Relaxed structures: Ta2C

One point defect at a time was put into strained Ta2C: C vacancy; Ta vacancy; C interstitial. The perfect cell has 27 atoms. Its lattice was held, and the atoms relaxed.

Ta2C (P-3m1), under -1.5% of biaxial strain in the (0001) plane, relaxed in PBEsol (VASP):
{"group": "P-3m1", "cell": {"a": 3.051, "c": 4.967}, "sites": [["C", "1a", 0, 0, 0], ["Ta", "2d", "1/3", "2/3", 0.2543]]}

A neutral C vacancy in Ta2C (P-3m1), under -1.5% of biaxial strain in the (0001) plane, 27-atom cell, relaxed in PBEsol (VASP):
{"group": "R-3m", "cell": {"a": 9.152, "c": 14.902}, "sites": [["C", "6c", 0, 0, 0.3344], ["C", "18f", 0, 0.3318, 0], ["Ta", "18h", 0.1088, 0.5544, 0.2487], ["Ta", "18h", 0.1099, 0.555, 0.5797], ["Ta", "18h", 0.111, 0.222, 0.2497]]}

A neutral Ta vacancy in Ta2C (P-3m1), under -1.5% of biaxial strain in the (0001) plane, 27-atom cell, relaxed in PBEsol (VASP):
{"group": "R3m", "cell": {"a": 9.152, "c": 14.902}, "sites": [["C", "9b", 0.2196, 0.4391, 0.4473], ["C", "9b", 0.2214, 0.4428, 0.109], ["C", "9b", 0.2215, 0.4431, 0.7778], ["Ta", "3a", 0, 0, 0.0288], ["Ta", "3a", 0, 0, 0.3575], ["Ta", "9b", 0.1084, 0.2168, 0.5298], ["Ta", "9b", 0.1092, 0.5546, 0.862], ["Ta", "9b", 0.1092, 0.2184, 0.8608], ["Ta", "18c", 0.0061, 0.3382, 0.3601]]}

A neutral C interstitial in Ta2C (P-3m1), under -1.5% of biaxial strain in the (0001) plane, 27-atom cell, relaxed in PBEsol (VASP):
{"group": "R-3m", "cell": {"a": 9.152, "c": 14.902}, "sites": [["C", "3a", 0, 0, 0], ["C", "3b", 0, 0, 0.5], ["C", "6c", 0, 0, 0.1766], ["C", "18g", 0, 0.3338, 0.5], ["Ta", "18h", 0.108, 0.554, 0.4128], ["Ta", "18h", 0.1096, 0.2191, 0.0853], ["Ta", "18h", 0.111, 0.5555, 0.0828]]}
